Relaxed structures: WSi2

Films of WSi2 with (101) faces were cut to different thicknesses. Each has the bulk's composition, and bare surfaces. The in-plane lattice was held at the bulk's, and all atoms relaxed.

The (101) surface of WSi2 (I4/mmm), 5.9 Å film, relaxed in PBEsol (GPAW):
6
Lattice="4.5229 -0.0003 0 -1.1365 2.9984 0 0 0 17.9521" pbc="T T F"
Si -0.081 1.684 6.626
W 2.195 2.546 7.543
Si 1.115 0.423 8.466
Si 3.386 1.283 9.486
W 1.17 2.158 10.409
Si 0.059 0.022 11.326

The (101) surface of WSi2 (I4/mmm), 8.9 Å film, relaxed in PBEsol (GPAW):
9
Lattice="4.5229 -0.0003 0 -1.1365 2.9984 0 0 0 20.9192" pbc="T T F"
Si -0.095 1.679 6.605
W 2.202 2.549 7.572
Si 1.11 0.421 8.443
Si 3.374 1.279 9.461
W 1.114 2.137 10.46
Si 3.377 2.994 11.458
Si 2.255 0.855 12.476
W 0.026 1.725 13.348
Si 2.323 2.595 14.314

The (101) surface of WSi2 (I4/mmm), 11.9 Å film, relaxed in PBEsol (GPAW):
12
Lattice="4.5229 -0.0003 0 -1.1365 2.9984 0 0 0 23.8862" pbc="T T F"
Si -0.101 1.676 6.6
W 2.196 2.547 7.57
Si 1.101 0.417 8.44
Si 3.364 1.275 9.452
W 1.104 2.133 10.478
Si 3.371 2.992 11.443
Si 2.244 0.85 12.443
W -0.012 1.71 13.408
Si 2.25 2.567 14.434
Si 1.127 0.427 15.446
W 3.419 1.296 16.317
Si 1.192 2.166 17.286

The (101) surface of WSi2 (I4/mmm), 14.8 Å film, relaxed in PBEsol (GPAW):
15
Lattice="4.5229 -0.0003 0 -1.1365 2.9984 0 0 0 26.8532" pbc="T T F"
Si -0.104 1.675 6.602
W 2.191 2.545 7.573
Si 1.095 0.415 8.439
Si 3.359 1.273 9.454
W 1.098 2.131 10.482
Si 3.363 2.989 11.444
Si 2.234 0.847 12.434
W -0.022 1.706 13.427
Si 2.245 2.565 14.42
Si 1.115 0.423 15.409
W 3.381 1.281 16.371
Si 1.119 2.139 17.399
Si 3.383 2.997 18.414
W 2.287 0.867 19.28
Si 0.059 1.737 20.251
